Relaxed structures: Ta2Si

Films of Ta2Si with (101) faces were cut to different thicknesses. Each has the bulk's composition, and bare surfaces. The in-plane lattice was held at the bulk's, and all atoms relaxed.

Ta2Si (I4/mcm), relaxed in PBE (VASP):
{"group": "I4/mcm", "cell": {"a": 6.195, "c": 5.08}, "sites": [["Si", "4a", 0, 0, 0.25], ["Ta", "8h", 0.1633, 0.3367, 0]]}

The (101) surface of Ta2Si (I4/mcm), 3.9 Å film, relaxed in PBE (VASP):
6
Lattice="5.064 0.0013 0 -1.2755 4.9007 0 0 0 15.6463" pbc="T T F"
Si -0.559 4.423 6.617
Ta 2.006 3.64 6.712
Ta 4.423 1.722 7.383
Ta 1.919 1.207 8.263
Ta 3.06 4.19 8.934
Si 0.562 3.405 9.03

The (101) surface of Ta2Si (I4/mcm), 5.9 Å film, relaxed in PBE (VASP):
9
Lattice="5.064 0.0013 0 -1.2755 4.9007 0 0 0 17.6112" pbc="T T F"
Ta 2.017 3.604 6.718
Si -0.578 4.393 6.691
Ta 4.402 1.768 7.281
Ta 1.953 1.16 8.432
Si 0.629 3.408 8.806
Ta 3.184 4.124 9.179
Ta 4.43 1.746 10.331
Si 1.887 2.489 10.92
Ta 0.47 4.8 10.893

The (101) surface of Ta2Si (I4/mcm), 7.9 Å film, relaxed in PBE (VASP):
12
Lattice="5.064 0.0013 0 -1.2755 4.9007 0 0 0 19.5761" pbc="T T F"
Si -0.589 4.41 6.644
Ta 2.001 3.67 6.736
Ta 4.412 1.777 7.253
Ta 1.956 1.128 8.405
Si 0.608 3.412 8.85
Ta 3.169 4.123 9.116
Ta 4.45 1.734 10.46
Si 1.947 2.443 10.726
Ta 0.599 4.727 11.171
Ta 3.207 4.08 12.323
Ta 0.554 2.185 12.84
Si 3.144 1.446 12.933

The (101) surface of Ta2Si (I4/mcm), 9.8 Å film, relaxed in PBE (VASP):
15
Lattice="5.064 0.0013 0 -1.2755 4.9007 0 0 0 21.541" pbc="T T F"
Si -0.58 4.403 6.643
Ta 2.009 3.699 6.736
Ta 4.416 1.763 7.26
Ta 1.977 1.118 8.411
Si 0.613 3.395 8.824
Ta 3.178 4.1 9.128
Ta 4.438 1.724 10.43
Si 1.909 2.426 10.771
Ta 0.593 4.696 11.111
Ta 3.209 4.076 12.413
Si 3.174 1.416 12.717
Ta 0.626 2.162 13.13
Ta 0.635 4.684 14.281
Ta 3.116 2.843 14.805
Si 4.45 0.516 14.898
